Relaxed structures: GeSb2S2Te2

In GeSb2S2Te2, every Sb atom was replaced by Sc, As or Bi. Each began in the structure of GeSb2S2Te2, and the atoms and the lattice relaxed within its symmetry.

GeSb2S2Te2 (R3m), unstable to distortion according to a learned potential, relaxed in rev-vdW-DF2 (VASP):
{"group": "R3m", "cell": {"a": 4.072, "c": 38.411}, "sites": [["Ge", "3a", 0, 0, 0.9884], ["S", "3a", 0, 0, 0.2933], ["S", "3a", 0, 0, 0.5687], ["Sb", "3a", 0, 0, 0.1445], ["Sb", "3a", 0, 0, 0.8675], ["Te", "3a", 0, 0, 0.4286], ["Te", "3a", 0, 0, 0.7091]]}

GeAs2S2Te2 (R3m), held on the lattice of GeSb2S2Te2, relaxed in rev-vdW-DF2 (VASP):
{"group": "R3m", "cell": {"a": 4.065, "c": 38.552}, "sites": [["As", "3a", 0, 0, 0.1487], ["As", "3a", 0, 0, 0.8596], ["Ge", "3a", 0, 0, 0.9874], ["S", "3a", 0, 0, 0.2917], ["S", "3a", 0, 0, 0.555], ["Te", "3a", 0, 0, 0.4388], ["Te", "3a", 0, 0, 0.7187]]}
